Crystal record: Mg3ScAg4 (Im-3m)

Mg3ScAg4 was built from ScAg (Pm-3m) by replacing 75% of the Sc by Mg in an ordered pattern.

Method
We optimised the atoms and lattice with plane-wave PBE in VASP, keeping the symmetry. For comparison we relaxed it with the machine-learned potential PET-MAD-S 1.6.

Computing times, on virtual CPUs of a shared server
Method | k-points | One run
PBE (VASP) | 8×8×8 | 92 s on 1 CPU
revTPSS (VASP) | 8×8×8 | 5.4 min on 1 CPU
PET-MAD-S 1.6 | n/a | under 1 s on 1 CPU
One run is the wall time to compute the 8-atom cell from scratch, at fixed geometry with those k-points, plus any analysis of its bands, orbitals and charges, which differs between methods.

The density of states is a broadened average over interpolated bands, and can be 20% or more from the value at the Fermi level itself. A review of the runs doubts the density of states, as the average over energy may be far from the value at the Fermi level itself, and can even change the other way.

Properties
Property | PBE | PET-MAD-S 1.6
Formation energy (eV/atom) | −0.213 | −0.200
Volume per atom (Å³) | 19.17 | 18.66
Bulk modulus (GPa) | 66 | 70
Density of states within 0.4 eV of E_F (states/eV per atom) | 0.60 | n/a
Shear modulus (GPa) | 23 | 30
Debye temperature from elasticity (K) | 248 | 277

It has no band gap in PBE, and the states at the Fermi level are mainly Sc d and Ag p.

Stability
At 0 K, PBE finds no imaginary vibration at the zone centre. Its PBE energy of mixing from ScAg and MgAg in the Pm-3m structure is +48 meV/atom.

Structure
The crystal is cubic (Im-3m). Its primitive cell in POSCAR format:
Mg3ScAg4
1.0
3.3719 3.3719 3.3719
-3.3719 3.3719 -3.3719
-3.3719 -3.3719 3.3719
Mg Sc Ag
3 1 4
Direct
0.5 0 0
0.5 0.5 0.5
0 0 0.5
0 0.5 0
0 0 0
0 0.5 0.5
0.5 0 0.5
0.5 0.5 0